Relaxed structures: IrNi2Cu

Films of IrNi2Cu with (110) faces were cut to different thicknesses. Each has the bulk's composition, and bare surfaces. Indices refer to the conventional cell of the ordered crystal (Pmmm). On the tetragonal axes of the simpler crystal in which Cu and Ir aren't told apart, (110) is of the type {101}. The in-plane lattice was held at the bulk's, and all atoms relaxed.

The (110) surface of IrNi2Cu (Pmmm), 4.2 Å film, relaxed in PBEsol (VASP):
8
Lattice="5.0862 0 0 0 4.3927 0 0 0 15.089" pbc="T T F"
Ni 1.281 0.662 6.485
Ni 3.805 0.662 6.485
Cu 0 2.881 6.46
Ir 2.543 2.886 6.578
Ir 2.543 1.35 8.511
Cu 0 1.354 8.629
Ni 1.281 3.573 8.604
Ni 3.805 3.573 8.604

The (110) surface of IrNi2Cu (Pmmm), 6.3 Å film, relaxed in PBEsol (VASP):
12
Lattice="5.0862 0 0 0 4.3927 0 0 0 17.178" pbc="T T F"
Cu 0 2.847 6.443
Ni 1.308 0.627 6.537
Ni 3.779 0.627 6.537
Ir 2.543 2.817 6.553
Cu 0 1.359 8.589
Ir 2.543 1.359 8.589
Ni 1.228 3.556 8.589
Ni 3.859 3.556 8.589
Ni 1.308 2.091 10.641
Ni 3.779 2.091 10.641
Ir 2.543 4.294 10.625
Cu 0 4.265 10.735

The (110) surface of IrNi2Cu (Pmmm), 8.4 Å film, relaxed in PBEsol (VASP):
16
Lattice="5.0862 0 0 0 4.3927 0 0 0 19.267" pbc="T T F"
Ni 1.304 0.651 6.526
Ni 3.782 0.651 6.526
Cu 0 2.872 6.458
Ir 2.543 2.858 6.552
Ir 2.543 1.35 8.591
Cu 0 1.355 8.577
Ni 1.257 3.548 8.609
Ni 3.829 3.548 8.609
Ni 1.257 2.046 10.658
Ni 3.829 2.046 10.658
Cu 0 4.239 10.69
Ir 2.543 4.245 10.676
Ni 1.304 0.55 12.741
Ni 3.782 0.55 12.741
Ir 2.543 2.736 12.715
Cu 0 2.722 12.809
